Crystal record: Ag3Ga3Se5Te (Cm)

This crystal was derived from In3Ga3Se5Te (Cm; itself made from InSe by substitution) by replacing In by Ag.

Method
PBE+D3(BJ): plane-wave DFT, gave the structure

Computing times, on virtual CPUs of a shared Intel Xeon (Granite Rapids) server
Method | k-points | One run
PBE+D3(BJ) | 8×4×8 | 3.3 min on 4 CPUs
One run is the wall time to compute the 12-atom cell from scratch, at fixed geometry with those k-points, plus any analysis of its bands, orbitals and charges, which differs between methods.

An atom moved by 2.0 Å as the cell relaxed, so its bonds may not be those that it was built with. The cell's proportions changed by 51% as it relaxed. The density of states is a broadened average over interpolated bands, and can be 20% or more from the value at the Fermi level itself.

Structure
The crystal is monoclinic (Cm). Its primitive cell in extended XYZ format, in Å:
12
Lattice="0 4.0611 0 -3.2898 0 9.5642 7.5463 -2.0306 0.0183" pbc="T T T"
Ga 4.239 2.031 8.78
Ga 1.421 0 8.591
Ga 0.88 2.031 2.457
Se 1.211 2.031 0.012
Se 6.273 0 3.437
Se 3.853 2.031 6.442
Se 5.293 2.031 0.363
Se -0.41 0 7.164
Ag 4.605 2.031 3.26
Ag 2.201 0 6.075
Ag 0.032 2.031 5.622
Te 2.441 0 3.282

Properties
Method | Formation energy (eV/atom) | Volume per atom (Å³) | Density of states within 0.4 eV of E_F (states/eV per atom)
PBE+D3(BJ) | −0.239 | 24.45 | 0.12

It has no band gap in PBE+D3(BJ).